Relaxed structures: CdSe

In CdSe, one Se atom in 27 was replaced by As or Te. All runs used one cell of 54 atoms, in which the atoms and the lattice relaxed.

CdSe (Fm-3m), relaxed in r2SCAN+rVV10:
{"group": "Fm-3m", "cell": {"a": 5.655}, "sites": [["Cd", "4a", 0, 0, 0], ["Se", "4b", 0, 0, 0.5]]}

As substituting for Se in CdSe (Fm-3m), 1 in 27, relaxed in r2SCAN:
{"group": "Fm-3m", "cell": {"a": 17.054}, "sites": [["As", "4b", 0, 0, 0.5], ["Cd", "4a", 0, 0, 0], ["Cd", "24e", 0, 0, 0.3359], ["Cd", "32f", 0.1667, 0.1667, 0.3333], ["Cd", "48h", 0, 0.1667, 0.1667], ["Se", "24e", 0, 0, 0.1675], ["Se", "32f", 0.1667, 0.1667, 0.1667], ["Se", "48i", 0, 0.1674, 0.3326]]}

As substituting for Se in CdSe (Fm-3m), 1 in 27, relaxed in PBEsol:
{"group": "Fm-3m", "cell": {"a": 16.875}, "sites": [["As", "4b", 0, 0, 0.5], ["Cd", "4a", 0, 0, 0], ["Cd", "24e", 0, 0, 0.335], ["Cd", "32f", 0.1667, 0.1667, 0.3333], ["Cd", "48h", 0, 0.1668, 0.1668], ["Se", "24e", 0, 0, 0.1674], ["Se", "32f", 0.1667, 0.1667, 0.1667], ["Se", "48i", 0, 0.1672, 0.3328]]}

As substituting for Se in CdSe (Fm-3m), 1 in 27, relaxed in r2SCAN+rVV10:
{"group": "Fm-3m", "cell": {"a": 16.959}, "sites": [["As", "4b", 0, 0, 0.5], ["Cd", "4a", 0, 0, 0], ["Cd", "24e", 0, 0, 0.3357], ["Cd", "32f", 0.1667, 0.1667, 0.3333], ["Cd", "48h", 0, 0.1667, 0.1667], ["Se", "24e", 0, 0, 0.1675], ["Se", "32f", 0.1667, 0.1667, 0.1667], ["Se", "48i", 0, 0.1674, 0.3326]]}

Te substituting for Se in CdSe (Fm-3m), 1 in 27, relaxed in r2SCAN:
{"group": "Fm-3m", "cell": {"a": 17.106}, "sites": [["Cd", "4a", 0, 0, 0], ["Cd", "24e", 0, 0, 0.3276], ["Cd", "32f", 0.1666, 0.1666, 0.3334], ["Cd", "48h", 0, 0.1672, 0.1672], ["Se", "24e", 0, 0, 0.1655], ["Se", "32f", 0.1666, 0.1666, 0.1666], ["Se", "48i", 0, 0.1673, 0.3327], ["Te", "4b", 0, 0, 0.5]]}

Te substituting for Se in CdSe (Fm-3m), 1 in 27, relaxed in PBEsol:
{"group": "Fm-3m", "cell": {"a": 16.927}, "sites": [["Cd", "4a", 0, 0, 0], ["Cd", "24e", 0, 0, 0.3274], ["Cd", "32f", 0.1666, 0.1666, 0.3334], ["Cd", "48h", 0, 0.1672, 0.1672], ["Se", "24e", 0, 0, 0.1652], ["Se", "32f", 0.1666, 0.1666, 0.1666], ["Se", "48i", 0, 0.1672, 0.3328], ["Te", "4b", 0, 0, 0.5]]}

Te substituting for Se in CdSe (Fm-3m), 1 in 27, relaxed in r2SCAN+rVV10:
{"group": "Fm-3m", "cell": {"a": 17.013}, "sites": [["Cd", "4a", 0, 0, 0], ["Cd", "24e", 0, 0, 0.3277], ["Cd", "32f", 0.1666, 0.1666, 0.3334], ["Cd", "48h", 0, 0.1672, 0.1672], ["Se", "24e", 0, 0, 0.1654], ["Se", "32f", 0.1667, 0.1667, 0.1667], ["Se", "48i", 0, 0.1673, 0.3327], ["Te", "4b", 0, 0, 0.5]]}
